Relaxed structures: Y2MnNiO6

One point defect at a time was put into Y2MnNiO6: Y vacancy; Mn-on-Y antisite; H interstitial. The perfect cell has 40 atoms. Its lattice was held, and the atoms relaxed.

Y2MnNiO6 (C2/m), spin-polarized, relaxed in r2SCAN:
{"group": "C2/m", "cell": {"a": 9.259, "b": 5.281, "c": 5.363, "beta": 124.59}, "sites": [["Mn", "2d", 0, 0.5, 0.5], ["Ni", "2a", 0, 0, 0], ["O", "4i", 0.2388, 0.5, 0.8439], ["O", "8j", 0.0607, 0.254, 0.3193], ["Y", "4i", 0.2495, 0, 0.73]]}

Y2MnNiO6 (C2/m), spin-polarized, relaxed in PBEsol:
{"group": "C2/m", "cell": {"a": 9.206, "b": 5.238, "c": 5.339, "beta": 124.73}, "sites": [["Mn", "2d", 0, 0.5, 0.5], ["Ni", "2a", 0, 0, 0], ["O", "4i", 0.2404, 0.5, 0.8447], ["O", "8j", 0.0607, 0.2529, 0.3177], ["Y", "4i", 0.2499, 0, 0.7303]]}

Y2MnNiO6 (C2/m), spin-polarized, relaxed in r2SCAN+rVV10:
{"group": "C2/m", "cell": {"a": 9.23, "b": 5.263, "c": 5.356, "beta": 124.69}, "sites": [["Mn", "2d", 0, 0.5, 0.5], ["Ni", "2a", 0, 0, 0], ["O", "4i", 0.2394, 0.5, 0.8436], ["O", "8j", 0.0601, 0.2538, 0.3186], ["Y", "4i", 0.2496, 0, 0.7311]]}

A neutral Y vacancy in Y2MnNiO6 (C2/m), 40-atom cell, spin-polarized, relaxed in r2SCAN:
39
Lattice="-3.0089 -5.2815 4.4392 3.0089 -5.2815 -4.4392 6.25 5.2815 4.3654" pbc="T T T"
Mn 1.525 -2.64 -2.195
O 5.277 -3.827 -1.446
O 2.71 -2.453 -0.718
Ni 9.241 0 -0.066
Ni 0.044 -5.281 0.004
Ni 4.606 -2.657 -0.039
O 6.497 -2.705 0.693
O 1.858 0 0.715
O 1.851 -5.281 0.832
O -0.478 -9.078 1.141
O -0.478 -1.485 1.141
Y 1.495 -7.92 1.178
Y 1.495 -2.643 1.178
Y 6.201 0 1.189
O 4.263 -1.28 1.293
O 4.263 1.28 1.293
O -0.423 -6.579 1.406
O -0.423 -3.984 1.406
O 4.205 -3.939 1.378
Mn 3.096 -5.281 2.118
Mn -1.484 -2.641 2.244
Mn 3.078 0 2.203
O 6.643 -3.992 2.961
O 2.268 -1.454 2.994
O 6.638 -1.381 3.012
O 6.638 1.381 3.012
O 2.038 -6.59 3.061
O 2.038 -3.973 3.061
Y 4.693 -2.631 3.243
Y 4.693 2.631 3.243
Y 0.11 -5.281 3.268
O 4.353 -5.281 3.695
O -0.299 -2.829 3.721
O 4.368 0 3.655
Ni 1.597 -2.625 4.4
O 3.488 -2.577 5.132
Y 3.105 0 5.537
O 1.197 -1.342 5.817
O 3.634 -1.289 7.4

A neutral Y vacancy in Y2MnNiO6 (C2/m), 40-atom cell, spin-polarized, relaxed in PBEsol:
39
Lattice="-2.9993 -5.2385 4.4173 2.9993 -5.2385 -4.4173 6.206 5.2385 4.3277" pbc="T T T"
Mn 1.525 -2.628 -2.181
O 5.25 -3.792 -1.444
O 2.707 -2.435 -0.71
Ni 9.186 0 -0.084
Ni 0.043 -5.238 0.006
Ni 4.582 -2.635 -0.048
O 6.446 -2.67 0.67
O 1.846 0 0.709
O 1.827 -5.238 0.816
O -0.481 -9.006 1.134
O -0.481 -1.47 1.134
Y 1.479 -7.858 1.167
Y 1.479 -2.619 1.167
Y 6.162 0 1.166
O 4.246 -1.27 1.28
O 4.246 1.27 1.28
O -0.419 -6.52 1.396
O -0.419 -3.957 1.396
O 4.189 -3.905 1.358
Mn 3.077 -5.238 2.088
Mn -1.474 -2.611 2.237
Mn 3.054 0 2.184
O 6.596 -3.955 2.932
O 2.006 -6.543 3.03
O 2.006 -3.934 3.03
O 2.251 -1.446 2.974
O 6.593 -1.36 2.992
O 6.593 1.36 2.992
Y 4.662 -2.609 3.213
Y 4.662 2.609 3.213
Y 0.106 -5.238 3.252
O 4.348 0 3.64
O 4.308 -5.238 3.656
O -0.292 -2.803 3.708
Ni 1.582 -2.603 4.369
O 3.446 -2.569 5.088
Y 3.081 0 5.504
O 1.19 -1.333 5.776
O 3.596 -1.283 7.349

A neutral Y vacancy in Y2MnNiO6 (C2/m), 40-atom cell, spin-polarized, relaxed in r2SCAN+rVV10:
39
Lattice="-3.006 -5.2634 4.4325 3.006 -5.2634 -4.4325 6.2233 5.2634 4.345" pbc="T T T"
Mn 1.525 -2.633 -2.191
O 5.256 -3.817 -1.444
O 2.708 -2.446 -0.721
Ni 9.213 0 -0.079
Ni 0.044 -5.263 0.003
Ni 4.589 -2.649 -0.046
O 6.471 -2.693 0.684
O 1.837 0 0.706
O 1.845 -5.263 0.817
O -0.477 -9.049 1.138
O -0.477 -1.478 1.138
Y 1.493 -7.886 1.167
Y 1.493 -2.641 1.167
Y 6.177 0 1.172
O 4.238 -1.276 1.28
O 4.238 1.276 1.28
O -0.427 -6.556 1.401
O -0.427 -3.97 1.401
O 4.188 -3.924 1.367
Mn 3.086 -5.263 2.108
Mn -1.481 -2.63 2.241
Mn 3.06 0 2.194
O 6.621 -3.98 2.946
O 2.25 -1.446 2.988
O 6.614 -1.377 2.996
O 6.614 1.377 2.996
O 2.035 -6.566 3.056
O 2.035 -3.961 3.056
Y 4.674 -2.623 3.232
Y 4.674 2.623 3.232
Y 0.103 -5.263 3.264
O 4.354 0 3.635
O 4.348 -5.263 3.681
O -0.298 -2.818 3.712
Ni 1.583 -2.614 4.387
O 3.465 -2.57 5.116
Y 3.09 0 5.513
O 1.182 -1.339 5.8
O 3.615 -1.284 7.379

A neutral Mn-on-Y antisite in Y2MnNiO6 (C2/m), 40-atom cell, spin-polarized, relaxed in r2SCAN:
40
Lattice="-3.0089 -5.2815 4.4392 3.0089 -5.2815 -4.4392 6.25 5.2815 4.3654" pbc="T T T"
O 2.649 -3.973 -2.934
Mn 1.503 -7.94 -2.174
Mn 1.503 -2.623 -2.174
Mn 3.548 -5.281 -1.844
O 4.946 -4.009 -1.449
O 2.663 -2.413 -0.699
Ni 0.022 -5.281 0.001
Ni 4.584 -2.636 -0.031
O 1.948 -5.281 0.699
O 6.575 -2.583 0.659
O 1.922 0 0.721
Y 1.532 -7.777 1.144
Y 1.532 -2.786 1.144
Y 6.198 0 1.204
O -0.422 -6.632 1.382
O -0.422 -3.931 1.382
O 4.197 -3.945 1.413
O 4.248 -1.291 1.408
O 4.248 1.291 1.408
O -0.36 -1.308 1.505
Mn 3.1 -5.281 2.168
Mn 3.174 0 2.179
O 6.619 -3.968 2.916
O 2.019 -6.581 3.006
O 2.019 -3.982 3.006
O 6.632 -1.398 3.025
O 1.937 -1.273 2.99
O 6.632 1.398 3.025
Y 0.075 -5.281 3.236
Y 4.736 -2.668 3.212
Y 4.736 2.668 3.212
O 4.312 -5.281 3.724
O -0.346 -2.869 3.741
O 4.274 0 3.701
Ni 1.575 -2.645 4.408
O 3.566 -2.699 5.098
Y 3.038 0 5.551
O 1.188 -1.336 5.852
O 3.61 -1.313 7.355
Ni 3.232 0 8.775

A neutral Mn-on-Y antisite in Y2MnNiO6 (C2/m), 40-atom cell, spin-polarized, relaxed in PBEsol:
40
Lattice="-2.9993 -5.2385 4.4173 2.9993 -5.2385 -4.4173 6.206 5.2385 4.3277" pbc="T T T"
O 2.639 -3.94 -2.93
Mn 1.497 -2.597 -2.165
Mn 3.536 -5.238 -1.85
O 4.921 -3.966 -1.445
O 2.662 -2.388 -0.697
Ni 0.02 -5.238 0.003
Ni 4.559 -2.614 -0.038
O 6.522 -2.574 0.642
O 1.915 -5.238 0.692
O 1.904 0 0.707
Y 1.52 -7.716 1.133
Y 1.52 -2.761 1.133
Y 6.161 0 1.194
O -0.418 -6.57 1.367
O -0.418 -3.907 1.367
O 4.169 -3.906 1.39
O 4.235 -1.287 1.383
O 4.235 1.287 1.383
O -0.36 -1.299 1.487
Mn 3.076 -5.238 2.151
Mn 3.157 0 2.16
Mn -1.502 -2.641 2.253
O 6.567 -3.944 2.894
O 1.998 -6.534 2.992
O 1.998 -3.943 2.992
O 6.586 -1.381 3.004
O 1.921 -1.272 2.972
O 6.586 1.381 3.004
Y 0.076 -5.238 3.214
Y 4.703 -2.645 3.187
Y 4.703 2.645 3.187
O 4.285 -5.238 3.698
O -0.337 -2.85 3.72
O 4.258 0 3.675
Ni 1.56 -2.625 4.379
O 3.523 -2.665 5.06
Y 3.002 0 5.507
O 1.17 -1.332 5.808
O 3.568 -1.294 7.311
Ni 3.198 0 8.719

A neutral Mn-on-Y antisite in Y2MnNiO6 (C2/m), 40-atom cell, spin-polarized, relaxed in r2SCAN+rVV10:
40
Lattice="-3.006 -5.2634 4.4325 3.006 -5.2634 -4.4325 6.2233 5.2634 4.345" pbc="T T T"
O 2.638 -3.964 -2.924
Mn 1.501 -7.913 -2.171
Mn 1.501 -2.614 -2.171
Mn 3.519 -5.263 -1.807
O 4.932 -3.996 -1.444
O 2.663 -2.404 -0.702
Ni 0.029 -5.263 -0.001
Ni 4.572 -2.625 -0.039
O 6.546 -2.575 0.648
O 1.957 -5.263 0.665
O 1.908 0 0.717
Y 1.525 -7.765 1.134
Y 1.525 -2.762 1.134
Y 6.175 0 1.188
O -0.424 -6.61 1.373
O -0.424 -3.917 1.373
O 4.187 -3.931 1.399
O 4.225 -1.288 1.394
O 4.225 1.288 1.394
O -0.368 -1.3 1.509
Mn 3.091 -5.263 2.149
Mn 3.154 0 2.17
O 6.598 -3.956 2.907
O 2.011 -6.559 2.988
O 2.011 -3.968 2.988
O 6.608 -1.393 3.008
O 1.926 -1.268 2.988
O 6.608 1.393 3.008
Y 0.068 -5.263 3.23
Y 4.714 -2.658 3.2
Y 4.714 2.658 3.2
O 4.294 -5.263 3.707
O -0.343 -2.86 3.73
O 4.263 0 3.683
Ni 6.213 -5.263 4.324
Ni 1.566 -2.638 4.393
O 3.54 -2.688 5.081
Y 3.029 0 5.53
O 1.181 -1.332 5.832
O 3.592 -1.308 7.339

A neutral H interstitial in Y2MnNiO6 (C2/m), 40-atom cell, spin-polarized, relaxed in r2SCAN:
{"group": "C2/m", "cell": {"a": 10.726, "b": 10.563, "c": 9.259, "beta": 124.59}, "sites": [["H", "2c", 0, 0, 0.5], ["Mn", "4e", 0.25, 0.25, 0], ["Mn", "4i", 0.2476, 0.5, 0.4966], ["Ni", "2a", 0, 0, 0], ["Ni", "2b", 0, 0.5, 0], ["Ni", "4h", 0, 0.2469, 0.5], ["O", "4i", 0.0758, 0.5, 0.2596], ["O", "4i", 0.0781, 0, 0.2629], ["O", "8j", 0.0796, 0.2458, 0.7608], ["O", "8j", 0.1532, 0.3699, 0.0548], ["O", "8j", 0.1578, 0.3774, 0.5596], ["O", "8j", 0.1613, 0.1246, 0.0594], ["O", "8j", 0.1694, 0.1265, 0.5686], ["Y", "4i", 0.1324, 0.5, 0.7457], ["Y", "4i", 0.1457, 0, 0.768], ["Y", "8j", 0.1321, 0.2461, 0.2488]]}

A neutral H interstitial in Y2MnNiO6 (C2/m), 40-atom cell, spin-polarized, relaxed in PBEsol:
{"group": "C2/m", "cell": {"a": 10.679, "b": 10.477, "c": 9.206, "beta": 124.73}, "sites": [["H", "2c", 0, 0, 0.5], ["Mn", "4e", 0.25, 0.25, 0], ["Mn", "4i", 0.2478, 0.5, 0.4969], ["Ni", "2a", 0, 0, 0], ["Ni", "2b", 0, 0.5, 0], ["Ni", "4h", 0, 0.247, 0.5], ["O", "4i", 0.0758, 0.5, 0.2582], ["O", "4i", 0.0777, 0, 0.2615], ["O", "8j", 0.0792, 0.2459, 0.7591], ["O", "8j", 0.1518, 0.3701, 0.0544], ["O", "8j", 0.1571, 0.3768, 0.5594], ["O", "8j", 0.1607, 0.1239, 0.0595], ["O", "8j", 0.1686, 0.1271, 0.5687], ["Y", "4i", 0.132, 0.5, 0.7453], ["Y", "4i", 0.1457, 0, 0.7675], ["Y", "8j", 0.1316, 0.2458, 0.2481]]}

A neutral H interstitial in Y2MnNiO6 (C2/m), 40-atom cell, spin-polarized, relaxed in r2SCAN+rVV10:
{"group": "C2/m", "cell": {"a": 10.711, "b": 10.527, "c": 9.23, "beta": 124.69}, "sites": [["H", "2c", 0, 0, 0.5], ["Mn", "4e", 0.25, 0.25, 0], ["Mn", "4i", 0.2476, 0.5, 0.4965], ["Ni", "2a", 0, 0, 0], ["Ni", "2b", 0, 0.5, 0], ["Ni", "4h", 0, 0.2467, 0.5], ["O", "4i", 0.076, 0.5, 0.259], ["O", "4i", 0.0782, 0, 0.2625], ["O", "8j", 0.0798, 0.2456, 0.7602], ["O", "8j", 0.1525, 0.3698, 0.0538], ["O", "8j", 0.1574, 0.3773, 0.5588], ["O", "8j", 0.161, 0.1244, 0.0589], ["O", "8j", 0.1693, 0.1266, 0.5683], ["Y", "4i", 0.1317, 0.5, 0.7452], ["Y", "4i", 0.1457, 0, 0.7686], ["Y", "8j", 0.1315, 0.246, 0.2486]]}
